Relaxed structures: Pt3Zn

In Pt3Zn, every Zn atom was replaced by Ga, Ag or In. Each began in the structure of Pt3Zn, and the atoms and the lattice relaxed within its symmetry.

Pt3Zn (Pm-3m), relaxed in PBE+rVV10L (VASP):
{"group": "Pm-3m", "cell": {"a": 3.915}, "sites": [["Pt", "3c", 0, 0.5, 0.5], ["Zn", "1a", 0, 0, 0]]}

Pt3Ga (Pm-3m), unstable to distortion according to a learned potential, relaxed in PBEsol (our DFT code):
{"group": "Pm-3m", "cell": {"a": 3.89}, "sites": [["Ga", "1a", 0, 0, 0], ["Pt", "3c", 0, 0.5, 0.5]]}

Pt3Ga (Pm-3m), unstable to distortion according to a learned potential, relaxed in PBE+rVV10L (VASP):
{"group": "Pm-3m", "cell": {"a": 3.927}, "sites": [["Ga", "1a", 0, 0, 0], ["Pt", "3c", 0, 0.5, 0.5]]}

Pt3Ag (Pm-3m), relaxed in PBE+rVV10L (VASP):
{"group": "Pm-3m", "cell": {"a": 3.981}, "sites": [["Ag", "1a", 0, 0, 0], ["Pt", "3c", 0, 0.5, 0.5]]}

Pt3In (Pm-3m), relaxed in PBE+rVV10L (VASP):
{"group": "Pm-3m", "cell": {"a": 4.033}, "sites": [["In", "1a", 0, 0, 0], ["Pt", "3c", 0, 0.5, 0.5]]}

Pt3Ag (Pm-3m), held on the lattice of Pt3Zn, relaxed in PBEsol (our DFT code):
{"group": "Pm-3m", "cell": {"a": 3.875}, "sites": [["Ag", "1a", 0, 0, 0], ["Pt", "3c", 0, 0.5, 0.5]]}

Pt3Ag (Pm-3m), held on the lattice of Pt3Zn, relaxed in PBE+rVV10L (VASP):
{"group": "Pm-3m", "cell": {"a": 3.915}, "sites": [["Ag", "1a", 0, 0, 0], ["Pt", "3c", 0, 0.5, 0.5]]}

Pt3Ag (Pm-3m), held on the lattice of Pt3Zn, relaxed in r2SCAN (our DFT code):
{"group": "Pm-3m", "cell": {"a": 3.895}, "sites": [["Ag", "1a", 0, 0, 0], ["Pt", "3c", 0, 0.5, 0.5]]}
